Relaxed structures from a DFT study of interstitial F in AlP (F-43m)

They can include metastable forms and reference structures, such as a clean host or a free molecule. Learned potentials proposed many of the starting structures, and made any amorphous part.

A periodic cell (Al27FP27, charge -1), relaxed in r2SCAN:
55
Lattice="-8.2175 0 8.2175 0 8.2175 8.2175 -8.2175 8.2175 0" pbc="T T T"
Al -0.017 0.018 0.018
Al -2.751 2.751 0.047
Al -5.504 5.502 0.051
Al -2.746 0.052 2.749
Al -5.496 2.748 2.753
Al -0.046 2.749 2.752
Al -8.218 5.494 2.755
Al -2.751 5.491 2.754
Al -5.493 8.224 2.757
P -4.121 4.118 4.124
P -6.863 6.867 4.129
P -9.592 9.597 4.136
Al -5.504 0.054 5.508
Al -8.222 2.754 5.494
Al -5.491 5.489 5.495
Al -0.048 5.502 5.508
Al -8.235 8.216 5.533
Al -2.755 8.224 5.495
Al -10.966 10.964 5.499
P -9.647 6.787 6.795
P -6.812 9.62 6.815
P -6.865 4.126 6.866
P -4.127 6.868 6.865
P -12.331 9.601 6.88
P -9.598 12.332 6.879
Al -5.491 2.754 8.223
Al -8.224 5.532 8.233
Al -2.751 5.494 8.22
Al -10.932 8.194 8.203
Al -5.531 8.213 8.241
Al -8.206 10.926 8.21
P -12.316 12.322 9.543
P -9.596 4.135 9.597
P -12.334 6.876 9.605
P -15.082 9.609 9.607
P -9.583 9.574 9.589
P -4.135 9.598 9.594
P -6.876 12.334 9.601
P -9.604 15.084 9.606
P -6.786 6.782 9.659
Al -8.196 8.191 10.937
Al -10.969 10.969 10.973
Al -13.575 13.583 11.123
P -9.603 6.875 12.336
P -12.329 9.554 12.33
P -6.876 9.602 12.335
P -15.195 12.341 12.35
P -9.544 12.325 12.322
P -12.341 15.211 12.344
F -12.406 12.43 12.405
Al -13.625 11.084 13.626
Al -11.112 13.597 13.59
P -9.607 9.611 15.083
P -15.082 15.085 15.084
P -12.349 12.345 15.193

A periodic cell (Al27FP27, charge +1), relaxed in r2SCAN:
55
Lattice="-8.2175 0 8.2175 0 8.2175 8.2175 -8.2175 8.2175 0" pbc="T T T"
F -7.765 9.666 2.222
Al -2.74 0.02 2.736
Al -8.178 5.512 2.7
Al -2.712 5.413 2.763
Al -0.277 2.864 3.006
P -6.831 6.945 4.03
P -4.14 4.109 4.137
P -9.766 9.589 4.288
Al -5.481 5.573 5.428
Al -8.238 13.619 5.448
Al -8.213 8.237 5.48
Al -5.461 10.917 5.458
Al -2.886 2.76 5.625
P -6.868 4.207 6.779
P -9.575 6.842 6.828
P -4.088 6.887 6.831
P -6.842 9.593 6.842
P -9.616 12.321 6.88
P -12.461 9.489 6.987
Al -5.415 3.019 8.155
Al -8.216 5.503 8.227
Al -2.682 5.573 8.223
Al -10.916 8.164 8.247
Al -5.468 8.228 8.208
Al -8.213 10.949 8.218
Al -2.718 10.921 8.204
Al -5.442 13.617 8.182
P -14.583 9.353 9.11
P -9.575 4.086 9.572
P -12.241 6.718 9.556
P -6.84 6.861 9.579
P -9.578 9.579 9.583
P -4.103 9.594 9.581
P -6.835 12.318 9.577
P -12.253 12.422 9.607
P -9.506 15.165 9.572
Al -13.509 8.139 10.896
Al -10.914 10.976 10.94
Al -5.487 5.499 10.952
Al -8.215 8.204 10.955
Al -5.475 10.949 10.954
P -9.573 6.817 12.316
P -12.28 9.594 12.286
P -6.841 9.578 12.316
P -15.049 12.29 12.304
P -9.547 12.365 12.291
P -12.31 15.059 12.309
Al -10.921 8.22 13.673
Al -5.504 8.164 13.657
Al -8.196 10.974 13.656
Al -10.939 13.684 13.675
P -9.537 9.598 15.03
P -12.284 12.277 15.024
P -15.032 14.929 14.973
Al -8.144 8.135 16.25

A periodic cell (Al27FP27, atomic moments summing to 0.5 μB), relaxed in r2SCAN:
55
Lattice="-8.2175 0 8.2175 0 8.2175 8.2175 -8.2175 8.2175 0" pbc="T T T"
F -7.808 9.685 2.29
Al -5.473 2.752 2.742
Al -8.203 5.5 2.726
Al -2.739 0.027 2.753
Al -0.262 2.859 2.993
P -4.125 4.145 4.114
P -6.851 6.912 4.071
P -9.75 9.603 4.274
Al -8.212 13.656 5.447
Al -8.2 2.745 5.466
Al -5.491 5.542 5.452
Al -8.228 8.245 5.479
Al -2.817 2.801 5.557
P -6.849 4.16 6.817
P -9.57 6.841 6.838
P -4.1 6.877 6.84
P -12.322 9.584 6.845
P -6.849 9.603 6.845
P -9.593 12.359 6.866
Al -5.4 2.856 8.141
Al -8.205 5.492 8.223
Al -2.71 5.542 8.233
Al -10.94 8.204 8.206
Al -5.471 8.237 8.212
Al -8.219 10.97 8.215
P -14.478 9.14 9.003
P -9.574 4.1 9.572
P -12.237 6.751 9.554
P -6.841 6.869 9.581
P -9.583 9.591 9.576
P -4.104 9.603 9.589
P -6.84 12.336 9.581
P -12.295 12.378 9.589
P -9.55 15.13 9.592
Al -5.485 5.49 10.945
Al -13.583 8.133 10.9
Al -10.943 10.964 10.941
Al -10.925 5.444 10.952
Al -8.214 8.225 10.955
P -9.573 6.835 12.314
P -12.309 9.576 12.289
P -6.834 9.59 12.322
P -15.053 12.31 12.308
P -9.568 12.336 12.309
P -12.318 15.057 12.31
Al -10.935 8.22 13.679
Al -13.685 10.928 13.673
Al -10.942 13.69 13.682
Al -13.683 16.422 13.682
P -12.294 12.287 15.033
P -15.033 14.967 14.977
P -9.547 9.576 15.052
Al -16.374 16.35 16.326
Al -10.933 10.93 16.425
Al -13.664 13.654 16.404

A periodic cell (Al27FP27, charge +1), relaxed in r2SCAN:
55
Lattice="-8.2175 0 8.2175 0 8.2175 8.2175 -8.2175 8.2175 0" pbc="T T T"
Al -2.736 2.814 0.136
Al -5.397 5.461 0.133
Al -8.211 8.207 0.129
Al -5.191 3.014 2.761
Al -8.191 5.472 2.799
Al -10.947 8.234 2.804
F -5.966 2.207 4.078
P -6.816 6.866 4.133
P -9.559 9.616 4.137
P -3.843 4.371 4.151
Al -5.441 5.504 5.489
Al -8.189 8.234 5.49
Al -10.929 10.98 5.49
Al -2.755 8.305 5.635
Al -8.114 13.661 5.642
P -6.846 4.008 6.715
P -12.421 9.582 6.728
P -9.581 6.847 6.807
P -4.096 6.855 6.905
P -6.823 9.608 6.875
P -9.576 12.332 6.905
Al -8.185 5.41 8.083
Al -11.019 8.234 8.086
Al -5.497 2.717 8.185
Al -5.435 8.268 8.236
Al -8.16 10.99 8.239
Al -10.945 13.699 8.276
P -6.795 6.76 9.452
P -9.684 9.634 9.452
P -9.492 4.195 9.636
P -12.242 6.928 9.633
P -15.033 9.612 9.641
P -12.352 12.303 9.572
P -4.097 9.625 9.674
P -6.801 12.324 9.675
P -9.593 15.051 9.675
Al -8.277 8.161 10.509
Al -10.717 5.711 10.967
Al -13.659 8.249 11.007
Al -16.391 10.985 11.007
Al -10.979 10.955 10.955
Al -13.692 13.677 10.958
P -9.589 12.287 12.323
P -12.356 15.059 12.328
P -12.293 9.609 12.387
P -15.033 12.355 12.387
P -9.299 7.117 12.613
P -7.609 8.804 12.561
Al -8.359 10.823 13.718
Al -10.958 13.681 13.688
Al -13.811 16.286 13.725
Al -13.657 10.984 13.755
P -12.29 12.352 15.131
P -9.627 9.618 15.273
P -15.022 15.012 15.275

A periodic cell (Al27FP27, charge +1), relaxed in r2SCAN:
55
Lattice="-8.2175 0 8.2175 0 8.2175 8.2175 -8.2175 8.2175 0" pbc="T T T"
Al -5.495 5.5 0.015
Al -8.206 5.509 2.743
Al -2.771 5.498 2.748
Al -10.902 8.23 2.705
P -4.14 4.103 4.103
P -6.857 6.886 4.101
P -9.586 9.618 4.09
Al -2.74 2.756 5.457
Al -5.499 5.508 5.452
Al -11.005 5.559 5.492
Al -13.596 8.13 5.527
Al -8.23 8.251 5.469
Al -8.509 3.108 5.76
P -4.093 6.852 6.802
P -12.344 9.632 6.838
P -6.851 9.617 6.826
P -9.586 12.341 6.824
P -6.843 4.233 6.932
P -9.609 6.909 6.853
Al -5.462 8.232 8.142
Al -8.201 0.036 8.22
Al -10.948 2.799 8.195
Al -5.498 2.764 8.228
Al -2.729 5.495 8.19
Al -10.984 8.258 8.226
Al -8.216 10.975 8.194
Al -8.249 5.564 8.255
P -4.023 9.556 9.484
P -9.601 4.159 9.593
P -12.341 6.876 9.588
P -6.793 6.872 9.555
P -15.073 9.622 9.592
P -9.594 9.632 9.581
P -12.313 12.347 9.561
P -6.861 12.322 9.597
P -9.56 15.068 9.555
Al -8.285 8.134 10.842
Al -5.336 10.964 10.792
Al -8.225 2.777 10.946
Al -5.473 5.467 10.934
Al -13.704 8.245 10.952
Al -10.978 10.981 10.961
P -6.502 9.232 11.964
P -9.599 6.869 12.326
P -12.345 9.624 12.318
P -15.068 12.357 12.314
P -9.679 12.445 12.308
P -12.308 15.084 12.254
F -7.39 10.465 12.868
Al -8.219 5.494 13.681
Al -10.973 8.257 13.665
Al -13.702 10.993 13.689
P -9.609 9.606 15.075
P -12.345 12.374 15.062
P -15.078 15.085 15.061

A periodic cell (Al27FP27, charge -1), relaxed in r2SCAN:
55
Lattice="-8.2175 0 8.2175 0 8.2175 8.2175 -8.2175 8.2175 0" pbc="T T T"
Al -2.744 0.064 2.709
Al -5.456 2.759 2.698
Al -5.492 8.201 2.734
P -6.896 6.787 4.015
P -4.108 4.136 4.07
P -9.568 9.603 4.082
Al -2.736 2.754 5.414
Al -5.459 5.539 5.449
Al -8.176 8.202 5.418
Al -8.21 2.762 5.45
Al -10.958 5.5 5.46
Al -2.764 8.197 5.471
P -9.564 12.329 6.714
P -6.837 4.136 6.801
P -9.577 6.872 6.81
P -12.32 9.613 6.806
P -6.847 9.586 6.822
P -4.018 6.773 6.89
Al -5.44 8.196 8.144
Al -8.192 0.068 8.162
Al -5.488 2.76 8.175
Al -13.666 5.501 8.172
Al -8.207 5.494 8.177
Al -10.948 8.233 8.177
Al -8.237 11.015 8.198
Al -10.769 13.576 8.346
P -9.576 4.124 9.549
P -6.843 6.876 9.545
P -9.585 9.575 9.544
P -4.116 9.609 9.536
P -6.766 12.338 9.53
F -9.595 12.491 9.527
P -12.316 6.874 9.551
P -15.039 9.607 9.558
P -12.405 12.337 9.564
P -9.567 15.241 9.55
Al -8.35 13.607 10.781
Al -8.204 2.751 10.922
Al -10.947 5.494 10.92
Al -5.495 5.499 10.924
Al -8.216 8.235 10.91
Al -10.938 11.007 10.894
P -9.583 6.878 12.284
P -12.31 9.585 12.284
P -6.844 9.614 12.283
P -15.046 12.334 12.296
P -12.318 15.088 12.282
P -9.603 12.336 12.359
Al -8.202 5.498 13.63
Al -5.471 8.237 13.652
Al -13.688 10.931 13.661
P -9.586 9.609 15.009
P -12.326 12.336 15.02
P -15.059 15.088 15.023
Al -10.948 10.97 16.394

A periodic cell (Al27FP27, charge -1), relaxed in r2SCAN:
55
Lattice="-8.2175 0 8.2175 0 8.2175 8.2175 -8.2175 8.2175 0" pbc="T T T"
Al -2.736 2.734 0.026
Al -5.484 5.482 0.027
Al -8.216 8.22 0.003
Al -2.733 0.024 2.735
Al -0.021 2.735 2.74
Al -8.192 5.482 2.736
Al -2.737 5.476 2.739
Al -5.481 8.197 2.739
P -4.108 4.107 4.111
P -6.852 6.856 4.119
P -9.579 9.581 4.118
Al -5.483 0.026 5.488
Al -8.194 2.734 5.484
Al -5.479 5.477 5.482
Al -0.024 5.48 5.488
Al -8.224 8.206 5.521
Al -2.735 8.196 5.482
Al -10.954 10.95 5.483
P -9.638 6.796 6.798
P -6.817 9.614 6.817
P -6.854 4.118 6.856
P -4.116 6.856 6.854
P -12.317 9.582 6.861
P -9.582 12.318 6.859
Al -5.481 2.735 8.199
Al -8.219 5.521 8.218
Al -2.734 5.482 8.197
Al -10.915 8.204 8.214
Al -5.52 8.207 8.225
Al -8.217 10.913 8.22
P -12.323 12.327 9.504
P -9.58 4.117 9.583
P -6.803 6.798 9.639
P -12.319 6.855 9.586
P -15.063 9.592 9.593
P -9.622 9.617 9.619
P -4.118 9.581 9.581
P -6.855 12.318 9.581
P -9.586 15.067 9.589
Al -8.215 8.21 10.917
Al -11.037 11.039 11.04
Al -5.481 10.951 10.957
Al -13.594 13.599 11.06
P -9.581 6.854 12.32
P -12.327 9.509 12.329
P -6.856 9.58 12.32
P -15.149 12.327 12.333
F -12.318 12.334 12.336
P -9.498 12.326 12.322
P -12.327 15.163 12.328
Al -13.616 11.039 13.62
Al -11.066 13.589 13.589
P -9.59 9.592 15.066
P -15.066 15.067 15.068
P -12.331 12.326 15.157

A periodic cell (Al64FP64, charge -1), relaxed in r2SCAN:
129
Lattice="-10.9567 0 10.9567 0 10.9567 10.9567 -10.9567 10.9567 0" pbc="T T T"
Al -5.472 5.472 0.034
Al -8.229 8.231 0.036
Al -2.742 0.004 2.741
P -4.103 4.112 4.102
P -6.849 6.85 4.109
P -9.591 9.594 4.107
P -12.327 12.331 4.111
Al -5.466 0.046 5.467
Al -2.737 2.745 5.485
Al -5.475 5.478 5.475
Al -0.036 5.47 5.471
Al -13.679 8.221 5.473
Al -8.22 8.222 5.476
Al -10.958 10.961 5.485
Al -8.216 13.685 5.477
P -6.847 4.112 6.847
P -9.586 6.848 6.846
P -4.109 6.85 6.849
P -12.323 9.594 6.849
P -6.848 9.591 6.847
P -9.591 12.327 6.849
P -15.051 12.341 6.852
P -12.333 15.057 6.855
Al -8.229 0.046 8.231
Al -13.68 5.476 8.215
Al -8.22 5.476 8.22
Al -10.956 8.22 8.217
Al -5.476 8.222 8.219
Al -0.037 8.23 8.229
Al -13.724 10.929 8.232
Al -8.219 10.961 8.219
Al -16.433 13.696 8.22
Al -10.939 13.711 8.234
Al -5.477 13.685 8.215
Al -13.696 16.434 8.221
P -15.117 9.524 9.529
P -9.545 15.103 9.545
P -9.594 4.112 9.593
P -6.846 6.848 9.586
P -12.323 6.853 9.587
P -9.589 9.593 9.589
P -4.107 9.594 9.59
P -17.799 12.34 9.604
P -12.328 12.317 9.574
P -6.849 12.327 9.591
P -15.061 15.061 9.592
P -12.335 17.802 9.601
Al -13.716 8.234 10.934
Al -16.413 10.926 10.925
Al -8.234 13.711 10.939
Al -10.935 16.417 10.935
Al -10.956 0.002 10.955
Al -13.7 2.745 10.955
Al -10.96 5.492 10.96
Al -8.216 8.22 10.956
Al -10.96 10.965 10.962
Al -5.486 10.96 10.957
Al -19.171 13.7 10.96
Al -13.683 13.684 10.955
Al -16.431 16.433 10.957
Al -13.695 19.173 10.959
P -12.328 4.113 12.326
P -15.059 6.856 12.333
P -9.588 6.853 12.323
P -17.8 9.604 12.334
P -12.319 9.58 12.321
P -6.849 9.594 12.323
P -20.545 12.331 12.328
P -15.063 12.314 12.311
P -9.572 12.318 12.329
P -4.112 12.332 12.326
P -17.798 15.058 12.321
P -12.317 15.064 12.318
P -6.856 15.057 12.333
P -15.056 17.804 12.32
P -9.601 17.802 12.334
P -12.328 20.55 12.328
Al -10.956 2.745 13.699
Al -13.693 5.493 13.693
Al -8.216 5.475 13.678
Al -16.434 8.223 13.696
Al -10.931 8.235 13.718
Al -5.472 8.221 13.678
Al -8.233 10.926 13.726
Al -19.169 10.961 13.696
Al -13.682 10.957 13.684
Al -16.419 13.69 13.69
Al -10.954 13.684 13.684
Al -5.486 13.702 13.694
Al -13.692 16.425 13.693
Al -8.221 16.434 13.696
Al -10.959 19.173 13.695
P -17.787 17.793 14.995
P -12.334 6.856 15.058
P -9.525 9.521 15.122
P -15.06 9.595 15.06
P -17.801 12.326 15.058
P -12.31 12.314 15.064
P -6.852 12.34 15.051
P -20.543 15.07 15.067
P -15.061 15.062 15.061
P -9.591 15.061 15.061
P -12.32 17.805 15.056
P -15.067 20.55 15.066
Al -13.696 8.222 16.434
Al -10.923 10.925 16.413
Al -16.432 10.96 16.432
Al -13.689 13.691 16.42
Al -8.219 13.696 16.434
Al -10.956 16.433 16.431
Al -16.448 16.457 16.448
Al -19.045 19.055 16.588
P -12.334 9.603 17.799
P -15.058 12.326 17.801
P -9.603 12.339 17.799
P -17.793 15.014 17.792
P -12.321 15.059 17.799
P -20.667 17.805 17.81
P -14.999 17.796 17.788
P -17.804 20.686 17.805
F -17.881 17.915 17.873
Al -19.089 16.553 19.086
Al -16.581 19.065 19.053
Al -13.696 10.961 19.168
Al -10.959 13.699 19.17
P -12.329 12.331 20.544
P -15.068 15.071 20.543
P -20.544 20.549 20.543
P -17.81 17.806 20.663

A periodic cell (Al64FP64, charge +1), relaxed in r2SCAN:
129
Lattice="-10.9567 0 10.9567 0 10.9567 10.9567 -10.9567 10.9567 0" pbc="T T T"
Al -2.754 0.021 2.747
Al -5.495 2.745 2.755
Al -2.788 5.516 2.767
Al -5.451 8.171 2.764
Al -8.067 10.81 2.754
Al -0.307 3.016 3.049
P -4.139 4.125 4.132
P -6.87 6.85 4.123
P -9.599 9.611 4.096
P -12.443 12.345 4.228
Al -5.505 5.488 5.503
Al -0.026 5.516 5.531
Al -8.231 8.23 5.486
Al -2.756 8.224 5.498
Al -10.962 10.978 5.496
Al -5.484 10.95 5.49
Al -8.231 13.678 5.496
Al -2.83 2.772 5.572
P -9.6 6.856 6.848
P -12.325 9.586 6.842
P -6.871 4.109 6.869
P -4.124 6.853 6.865
P -6.86 9.593 6.86
P -15.108 12.307 6.894
P -9.598 12.332 6.868
P -12.348 15.082 6.882
Al -5.493 2.748 8.235
Al -8.232 5.495 8.222
Al -2.762 5.489 8.248
Al -10.964 8.219 8.223
Al -5.49 8.222 8.232
Al -0.021 8.174 8.196
Al -13.688 10.948 8.224
Al -8.226 10.956 8.235
Al -2.747 10.95 8.226
Al -10.971 13.702 8.236
Al -5.481 13.684 8.223
Al -8.218 16.409 8.217
P -9.61 4.117 9.595
P -12.329 6.839 9.587
P -6.86 6.85 9.601
P -15.051 9.565 9.576
P -9.599 9.586 9.595
P -4.117 9.594 9.602
P -17.795 12.273 9.58
P -12.333 12.324 9.596
P -6.854 12.327 9.596
P -15.084 15.066 9.613
P -9.59 15.062 9.597
P -12.337 17.808 9.612
Al -0.012 10.814 10.812
Al -8.127 2.809 10.868
Al -8.199 19.115 10.942
Al -10.96 5.501 10.975
Al -5.48 5.495 10.973
Al -13.69 8.207 10.961
Al -8.223 8.228 10.965
Al -2.743 8.231 10.973
Al -16.393 10.929 10.955
Al -10.963 10.954 10.966
Al -5.493 10.956 10.968
Al -13.699 13.692 10.965
Al -8.226 13.689 10.968
Al -2.755 13.677 10.972
Al -10.961 16.426 10.964
Al -5.476 16.408 10.958
P -20.19 11.976 11.978
P -12.387 4.163 12.33
P -15.073 6.841 12.316
P -9.595 6.862 12.337
P -17.728 9.497 12.287
P -12.334 9.583 12.332
P -6.853 9.587 12.341
P -15.068 12.318 12.332
P -9.594 12.321 12.334
P -4.126 12.332 12.34
P -12.33 15.059 12.332
P -6.856 15.062 12.332
P -15.062 17.812 12.341
P -9.587 17.798 12.328
P -12.31 20.568 12.342
P -17.811 15.074 12.351
F -21.309 12.726 13.109
Al -8.234 5.5 13.702
Al -10.97 8.223 13.71
Al -13.696 10.95 13.705
Al -8.225 10.955 13.704
Al -16.427 13.688 13.699
Al -10.959 13.689 13.701
Al -13.694 16.429 13.699
Al -8.223 16.427 13.704
Al -16.437 19.175 13.704
Al -10.952 19.165 13.695
P -12.343 6.858 15.084
P -15.074 9.586 15.071
P -9.591 9.582 15.074
P -17.813 12.323 15.058
P -12.33 12.322 15.071
P -6.854 12.323 15.074
P -20.546 15.12 15.13
P -15.064 15.058 15.067
P -9.591 15.059 15.071
P -17.803 17.798 15.069
P -12.324 17.802 15.065
P -15.058 20.542 15.066
Al -10.963 10.95 16.437
Al -5.482 10.949 16.43
Al -13.698 13.686 16.44
Al -8.223 13.692 16.44
Al -16.435 16.422 16.435
Al -10.957 16.43 16.436
Al -19.177 19.165 16.432
Al -13.693 19.167 16.434
P -12.329 9.586 17.815
P -15.068 12.32 17.81
P -9.59 12.318 17.808
P -17.804 15.048 17.799
P -12.325 15.058 17.805
P -20.533 17.799 17.815
P -15.059 17.79 17.799
P -17.791 20.521 17.792
Al -8.213 10.929 19.134
Al -10.957 13.687 19.168
Al -13.694 16.422 19.175
Al -16.427 19.153 19.168
P -15.057 15.048 20.545
P -17.788 17.768 20.528
P -20.502 20.457 20.473
P -12.316 12.324 20.554

A periodic cell (Al64FP64, atomic moments summing to 0.5 μB), relaxed in r2SCAN:
129
Lattice="-10.9567 0 10.9567 0 10.9567 10.9567 -10.9567 10.9567 0" pbc="T T T"
Al -2.732 2.716 0.014
F -10.591 12.443 2.327
Al -10.951 8.234 2.734
Al -5.435 8.161 2.745
Al -2.748 0.022 2.769
Al -5.487 2.74 2.754
Al -2.755 5.477 2.754
Al -0.3 2.876 3.032
P -4.143 4.13 4.132
P -6.866 6.86 4.113
P -9.599 9.635 4.089
P -12.523 12.34 4.308
Al -8.22 2.739 5.484
Al -5.508 5.501 5.491
Al -8.237 8.25 5.464
Al -2.744 8.217 5.485
Al -10.984 10.979 5.49
Al -8.231 13.671 5.472
Al -10.971 16.43 5.492
Al -2.86 2.784 5.6
P -9.591 6.865 6.833
P -6.854 9.598 6.845
P -6.861 4.119 6.856
P -4.119 6.858 6.859
P -12.324 9.572 6.852
P -15.115 12.301 6.897
P -9.599 12.328 6.858
P -12.348 15.086 6.883
Al -10.948 2.731 8.216
Al -5.476 2.755 8.216
Al -8.224 5.505 8.21
Al -2.751 5.5 8.247
Al -10.959 8.209 8.225
Al -5.481 8.234 8.222
Al -13.691 10.942 8.224
Al -8.223 10.957 8.221
Al -10.971 13.697 8.227
Al -5.474 13.681 8.213
Al -8.212 16.403 8.209
Al -10.961 19.115 8.174
P -17.755 12.31 9.538
P -9.591 4.13 9.575
P -12.32 6.827 9.591
P -6.849 6.862 9.589
P -15.054 9.562 9.58
P -9.591 9.586 9.59
P -4.104 9.598 9.595
P -12.333 12.322 9.594
P -6.848 12.322 9.589
P -15.073 15.076 9.6
P -9.591 15.058 9.592
P -12.33 17.816 9.606
Al -8.114 2.809 10.854
Al -16.42 10.933 10.947
Al -8.199 19.133 10.938
Al -10.95 5.475 10.976
Al -5.47 5.505 10.964
Al -13.688 8.2 10.956
Al -8.221 8.222 10.962
Al -10.961 10.952 10.961
Al -5.479 10.958 10.965
Al -13.701 13.696 10.96
Al -8.219 13.689 10.96
Al -10.957 16.433 10.96
Al -5.469 16.403 10.952
Al -13.68 19.206 10.977
P -19.987 11.877 11.775
P -12.351 4.123 12.338
P -15.048 6.813 12.317
P -9.594 6.855 12.334
P -17.719 9.484 12.305
P -12.331 9.58 12.328
P -6.85 9.586 12.331
P -15.067 12.318 12.321
P -9.589 12.322 12.33
P -4.116 12.329 12.34
P -17.791 15.087 12.33
P -12.326 15.063 12.329
P -6.852 15.059 12.331
P -15.05 17.822 12.331
P -9.589 17.804 12.328
P -12.305 20.591 12.338
Al -8.237 5.473 13.689
Al -10.966 8.217 13.706
Al -19.068 10.862 13.656
Al -13.699 10.95 13.696
Al -8.221 10.952 13.701
Al -16.433 13.688 13.688
Al -10.958 13.692 13.698
Al -13.691 16.436 13.698
Al -8.22 16.434 13.697
Al -16.442 19.165 13.7
P -17.81 12.317 15.046
P -12.334 6.843 15.074
P -15.065 9.578 15.066
P -9.588 9.58 15.07
P -12.325 12.317 15.065
P -6.854 12.323 15.073
P -20.557 15.071 15.084
P -15.06 15.057 15.058
P -9.588 15.064 15.066
P -17.81 17.782 15.06
P -12.317 17.811 15.058
P -15.069 20.528 15.064
Al -10.956 10.949 16.439
Al -16.436 10.956 16.427
Al -13.691 13.689 16.432
Al -16.433 16.416 16.43
Al -10.957 16.436 16.431
Al -19.173 19.156 16.427
Al -13.694 19.164 16.434
Al -16.441 21.898 16.431
P -12.326 9.578 17.805
P -15.059 12.317 17.801
P -9.582 12.318 17.807
P -17.804 15.038 17.789
P -12.318 15.057 17.801
P -20.534 17.767 17.785
P -15.058 17.784 17.798
P -17.797 20.519 17.794
Al -13.685 10.956 19.178
Al -13.69 16.417 19.173
Al -16.427 19.15 19.167
Al -19.164 21.89 19.159
P -15.05 15.038 20.542
P -17.788 17.765 20.528
P -20.522 20.44 20.458
P -12.304 12.318 20.553
Al -21.869 21.82 21.811

A periodic cell (Al64FP64, charge -1), relaxed in r2SCAN:
129
Lattice="-10.9567 0 10.9567 0 10.9567 10.9567 -10.9567 10.9567 0" pbc="T T T"
Al -2.74 2.74 0.001
Al -8.215 8.218 0.003
Al -10.959 10.954 0.004
Al -2.742 0.013 2.743
Al 0 2.741 2.74
Al -10.951 8.223 2.743
Al -5.475 8.202 2.745
Al -8.214 10.953 2.739
Al -2.746 5.478 2.752
P -4.107 4.096 4.112
P -6.852 6.831 4.101
P -9.579 9.577 4.104
P -12.331 12.332 4.105
Al -5.475 0.014 5.476
Al -8.218 2.741 5.478
Al -10.954 5.481 5.478
Al -5.467 5.478 5.473
Al -13.693 8.223 5.48
Al -8.205 8.214 5.482
Al -2.742 8.201 5.478
Al -5.485 10.941 5.486
Al -10.957 10.951 5.452
Al -13.666 13.715 5.509
Al -10.976 16.394 5.518
P -9.567 12.313 6.75
P -6.845 4.113 6.845
P -9.588 6.846 6.845
P -12.327 9.593 6.848
P -15.069 12.332 6.845
P -4.096 6.831 6.857
P -6.859 9.589 6.861
P -12.254 14.984 6.922
Al -10.958 2.742 8.217
Al -5.478 2.741 8.218
Al -13.697 5.481 8.222
Al -8.215 5.48 8.215
Al -16.433 8.221 8.223
Al -10.957 8.211 8.22
Al -5.479 8.214 8.206
Al -0.001 8.217 8.217
Al -19.171 10.954 8.216
Al -13.723 10.951 8.218
Al -8.25 11.005 8.246
Al -2.74 10.953 8.215
Al -13.657 16.395 8.199
Al -10.785 13.557 8.389
P -9.588 4.113 9.588
P -12.331 6.846 9.588
P -6.846 6.848 9.588
P -9.591 9.548 9.587
P -15.072 9.576 9.594
P -4.105 9.58 9.582
P -17.806 12.326 9.589
P -12.423 12.313 9.608
P -6.763 12.319 9.571
F -9.601 12.487 9.567
P -15.071 15.075 9.584
P -9.583 15.231 9.592
P -12.343 17.819 9.582
Al -8.36 13.59 10.814
Al -10.934 11 10.929
Al -8.216 2.742 10.958
Al -10.96 5.48 10.961
Al -5.479 5.481 10.951
Al -13.695 8.214 10.971
Al -8.221 8.214 10.954
Al -2.742 8.222 10.951
Al -16.435 10.953 10.96
Al -5.457 10.954 10.957
Al -13.725 13.702 10.968
Al -5.509 16.402 10.976
Al -10.971 16.489 10.973
P -12.33 4.113 12.33
P -15.074 6.831 12.324
P -9.588 6.848 12.329
P -17.799 9.582 12.332
P -12.317 9.587 12.32
P -6.849 9.593 12.326
P -20.542 12.326 12.326
P -15.075 12.322 12.34
P -4.105 12.33 12.33
P -6.906 14.999 12.269
P -17.803 15.07 12.329
P -12.326 15.072 12.325
P -15.067 17.809 12.324
P -9.581 17.82 12.345
P -12.333 20.546 12.333
P -9.605 12.319 12.409
Al -8.223 5.481 13.696
Al -10.969 8.213 13.698
Al -5.481 8.222 13.693
Al -13.691 10.942 13.692
Al -8.219 10.955 13.717
Al -16.434 13.693 13.698
Al -10.967 13.702 13.721
Al -5.501 13.711 13.674
Al -13.695 16.436 13.694
Al -8.2 16.402 13.666
P -12.318 6.83 15.081
P -15.065 9.579 15.068
P -9.592 9.58 15.07
P -17.792 12.322 15.057
P -12.338 12.323 15.074
P -6.846 12.331 15.069
P -20.547 15.076 15.06
P -15.067 15.071 15.066
P -9.586 15.075 15.071
P -17.807 17.81 15.064
P -12.326 17.809 15.064
P -15.066 20.548 15.065
Al -8.224 8.222 16.433
Al -10.96 10.953 16.436
Al -19.164 13.702 16.406
Al -13.698 13.694 16.433
Al -16.438 16.438 16.437
P -12.331 9.583 17.801
P -15.058 12.323 17.793
P -9.589 12.326 17.806
P -17.806 15.072 17.805
P -12.329 15.069 17.803
P -20.55 17.819 17.788
P -15.065 17.81 17.805
P -17.799 20.547 17.798
Al -16.41 13.702 19.165
Al -19.158 16.488 19.16
P -12.325 12.326 20.543
P -15.06 15.075 20.547
P -20.543 20.546 20.545
P -17.787 17.819 20.551
